Relaxed structures: FeF2

Films of FeF2 were cut with (001) or (100) faces. Each has the bulk's composition, and bare surfaces. The in-plane lattice was held at the bulk's, and all atoms relaxed.

FeF2 (C2/m), spin-polarized, not the ground state, relaxed in LDA (SIESTA):
{"group": "C2/m", "cell": {"a": 14.864, "b": 2.828, "c": 4.821, "beta": 99.19}, "sites": [["F", "4i", 0.0812, 0.5, 0.8606], ["F", "4i", 0.0834, 0, 0.3652], ["F", "4i", 0.2419, 0.5, 0.2587], ["Fe", "2a", 0, 0, 0], ["Fe", "4i", 0.1652, 0.5, 0.5812]]}

The (100) surface of FeF2 (C2/m), 7.7 Å film, spin-polarized, not the ground state, relaxed in PBEsol (our DFT code):
9
Lattice="2.823 0 0 0 5.1041 0 0 0 20.293" pbc="T T F"
F 1.412 3.389 6.526
Fe 0 2.874 7.757
F 1.412 1.597 8.531
F 0 4.236 9.217
Fe 1.412 0.354 10.146
F 0 1.576 11.076
F 1.412 4.215 11.762
Fe 0 2.938 12.536
F 1.412 2.424 13.767

The (100) surface of FeF2 (C2/m), 7.7 Å film, spin-polarized, not the ground state, relaxed in LDA (SIESTA):
9
Lattice="2.8246 0 0 0 4.8116 0 0 0 20.293" pbc="T T F"
F 1.412 3.371 6.658
Fe 0 2.7 7.783
F 1.412 1.395 8.438
F 0 3.889 9.351
Fe 1.412 0.334 10.146
F 0 1.59 10.942
F 1.412 4.084 11.855
Fe 0 2.779 12.51
F 1.412 2.108 13.635
